Computed properties of Zn2GeSiSb2As2 (C2)

Zn2GeSiSb2As2 was built from Zn2GeSiAs4 (I-4) by replacing 50% of the As by Sb in an ordered pattern.

The geometry is from r2SCAN (our DFT code, 500 eV cutoff) under symmetry constraints. Single-point runs followed with PBEsol+SOC (VASP). Values from the hybrid HSE06 (our DFT code) and PBEsol (our DFT code) follow a separate relaxation.

Computing times, on virtual CPUs of a shared AMD EPYC server
Method | k-points | One run
r2SCAN (our DFT code) | 6×6×6 | 2.7 min on 1 CPU
r2SCAN (GPAW) | 6×6×6 | not given
PBEsol (our DFT code) | 6×6×6 | 96 s on 1 CPU
PBEsol+SOC (VASP) | 6×6×6 | not given
SCAN (VASP) | 6×6×6 | not given
mBEEF (VASP) | 6×6×6 | not given
PBE0 (VASP) | 3×3×3 | not given
HSE06 (our DFT code) | 3×3×3 | 1.8 min on 1 CPU
One run is the wall time to compute the 8-atom cell from scratch, at fixed geometry with those k-points, plus any analysis of its bands, orbitals and charges, which differs between methods. Semilocal runs correct the energies, forces and stresses of PBE0 (VASP) and HSE06 (our DFT code) for a coarse k-mesh, and a single run's time leaves them out.

The HSE06 k-mesh is coarse, which can put its gap about 0.05 eV off.

The crystal is monoclinic (C2). Its primitive cell in fractional coordinates:
a, b, c = 7.121, 7.121, 7.126 Å; α, β, γ = 131.16°, 131.58°, 71.17°
Si 0.7588 0.2588 0.5
Zn 0.9874 0.9874 0
Zn 0.2605 0.7605 0.5
Ge 0.4932 0.4932 0
Sb 0.3744 0.8835 0.0034
Sb 0.8802 0.371 0.9966
As 0.1177 0.1331 0.5053
As 0.6278 0.6125 0.4947

Zn has 2 As at 2.48 to 2.50 and 2 Sb at 2.60 Å; Si has 2 As at 2.40 and 2 Sb at 2.56 Å; Ge has 2 As at 2.48 and 2 Sb at 2.62 Å.

Property | Method and value
Band gap (eV) | r2SCAN gives 0.29, HSE06 gives 0.68, PBEsol gives 0.00, PBEsol+SOC gives 0.00
Formation energy (eV/atom) | r2SCAN gives −0.114, HSE06 gives −0.128, PBEsol gives −0.025
Volume per atom (Å³) | r2SCAN gives 24.91, HSE06 gives 25.10, PBEsol gives 24.62
Bulk modulus (GPa) | PBEsol gives 61
Harmonic-mean electron mass (m_e) | HSE06 gives 0.152
Harmonic-mean hole mass (m_e) | HSE06 gives 0.14
Shear modulus (GPa) | PBEsol gives 34

At 0 K, r2SCAN finds no imaginary vibration at the zone centre. Its r2SCAN energy of mixing from Zn2GeSiAs4 and Zn2GeSiSb4 in the I-4 structure is +34 meV/atom.